Relaxed structures: PbSe

One point defect at a time was put into PbSe: Se vacancy; Ar interstitial. The perfect cell has 32 atoms. Its lattice was held, and the atoms relaxed.

A neutral Se vacancy in PbSe (Fm-3m), 32-atom cell, spin-polarized, relaxed in r2SCAN:
{"group": "Im-3m", "cell": {"a": 12.355}, "sites": [["Pb", "8c", 0.25, 0.25, 0.25], ["Pb", "12d", 0, 0.25, 0.5], ["Pb", "12e", 0, 0, 0.2435], ["Se", "6b", 0, 0, 0.5], ["Se", "24h", 0, 0.2495, 0.2495]]}

A neutral Ar interstitial in PbSe (Fm-3m), 32-atom cell, relaxed in r2SCAN:
{"group": "I-43m", "cell": {"a": 12.355}, "sites": [["Ar", "2a", 0, 0, 0], ["Pb", "8c", 0.1406, 0.1406, 0.8594], ["Pb", "24g", 0.1258, 0.1258, 0.3729], ["Se", "8c", 0.1422, 0.1422, 0.1422], ["Se", "24g", 0.1246, 0.1246, 0.6278]]}

A neutral Ar interstitial in PbSe (Fm-3m), 32-atom cell, relaxed in PBEsol:
{"group": "I-43m", "cell": {"a": 12.205}, "sites": [["Ar", "2a", 0, 0, 0], ["Pb", "8c", 0.1399, 0.1399, 0.8601], ["Pb", "24g", 0.1256, 0.1256, 0.3735], ["Se", "8c", 0.1405, 0.1405, 0.1405], ["Se", "24g", 0.1252, 0.1252, 0.6261]]}
